Tetragonal Mg8CuAuO10 from first principles

This crystal was derived from Ca4AgO5 (I4/m) by replacing Ag by Cu, then replacing Ca by Mg, then replacing 50% of the Cu by Au in an ordered pattern.

The geometry is from r2SCAN (VASP, 520 eV cutoff) under symmetry constraints. Values from PBEsol (VASP) and the machine-learned potential MACE-MPA-0 follow a separate relaxation.

Computing times, on virtual CPUs of a shared Intel Xeon server
Method | k-points | One run
r2SCAN (VASP) | 8×5×5 | not given
PBEsol (VASP) | 8×5×5 | not given
v2-sregTM (VASP) | 8×5×5 | not given
MACE-MPA-0 | n/a | 1 s on 1 CPU
PBEsol+DMFT (w2dynamics) | 8×6×6 | 9.3 min on 8 CPUs
One run is the wall time to compute the 20-atom cell from scratch, at fixed geometry with those k-points, plus any analysis of its bands, orbitals and charges, which differs between methods. DMFT's k-points and times are for primitive cells, which can have fewer atoms, and one run covers its bands and all the iterations of its loop.

A machine-learned potential finds that this structure, once disturbed, distorts and gains at least 11 meV per atom. The density of states is a broadened average over interpolated bands, and can be 20% or more from the value at the Fermi level itself.

The crystal is tetragonal, P4/m (No. 83), with a = 6.838 Å, c = 4.165 Å. Its sites are O 1b (0, 0, 1/2), 1c (1/2, 1/2, 0), 4j (0.323, 0.112, 0), 4k (0.190, 0.388, 1/2); Mg 4j (0.204, 0.393, 0), 4k (0.312, 0.107, 1/2); Au 1a (0, 0, 0); Cu 1d (1/2, 1/2, 1/2).

Property | Method and value
Formation energy (eV/atom) | r2SCAN gives −2.393, PBEsol gives −2.219, MACE-MPA-0 gives −2.231
Volume per atom (Å³) | r2SCAN gives 9.74, PBEsol gives 9.77, MACE-MPA-0 gives 10.11
Density of states within 0.4 eV of E_F (states/eV per atom) | r2SCAN gives 0.29, PBEsol gives 0.33

It has no band gap in r2SCAN, and the states at the Fermi level are mainly Cu d and O p. Dynamical mean-field theory (PBEsol+DMFT in w2dynamics; U = 9.4 eV and J = 0.98 eV on Cu d; a static U of 8 eV on O p) describes the paramagnet at 600 K. Such results depend on U and J, and some true Mott insulators stay metals. The paramagnet is a Fermi liquid. It has a mass enhancement of 1.0 and no large unscreened d moment.

At 0 K, MACE-MPA-0 finds it unstable against strain.